Trigonal NbTaAl10 from first principles

This crystal was built from NbMoAl10 (R-3; itself made from MoAl5 by substitution) by replacing Mo by Ta.

VASP relaxed the cell in r2SCAN, with PBE PAW potentials (Al, Nb_sv, Ta_pv), a 450 eV cutoff, Gaussian smearing of 0.1 eV. A copy was also relaxed with the machine-learned potential PET-OMAD-S.

Computing times, on virtual CPUs of a shared Intel Xeon server
Method | k-points | One run
r2SCAN (VASP) | 7×7×7 | not given
r2SCAN (GPAW) | 7×7×7 | 12 min on 8 CPUs
TPSS (VASP) | 7×7×7 | not given
PET-OMAD-S | n/a | under 1 s on 1 CPU
One run is the wall time to compute the 12-atom cell from scratch, at fixed geometry with those k-points, plus any analysis of its bands, orbitals and charges, which differs between methods.

The density of states is a broadened average over interpolated bands, and can be 20% or more from the value at the Fermi level itself.

The crystal is trigonal (R-3). Its primitive cell in POSCAR format:
NbTaAl10
1.0
-5.0017 0 0
2.5008 4.3316 0
0 2.8877 -8.8388
Al Nb Ta
10 1 1
Direct
0.6698 0.3395 0.9907
0.2504 0.8417 0.2501
0.7496 0.1583 0.7499
0.8304 0.6609 0.5087
0.4087 0.5005 0.7499
0.3302 0.6605 0.0093
0.5913 0.4995 0.2501
0.1696 0.3391 0.4913
0.0918 0.8414 0.7499
0.9082 0.1586 0.2501
0 0 0
0.5 0 0.5

Property | r2SCAN | PET-OMAD-S
Formation energy (eV/atom) | −0.243 | −0.212
Volume per atom (Å³) | 15.96 | 15.90
Bulk modulus (GPa) | n/a | 103
Density of states within 0.4 eV of E_F (states/eV per atom) | 0.28 | n/a

It has no band gap in r2SCAN, and the states at the Fermi level are mainly Nb d, Ta d and Al p.

At 0 K, PET-OMAD-S finds no imaginary vibration in a supercell of 48 atoms.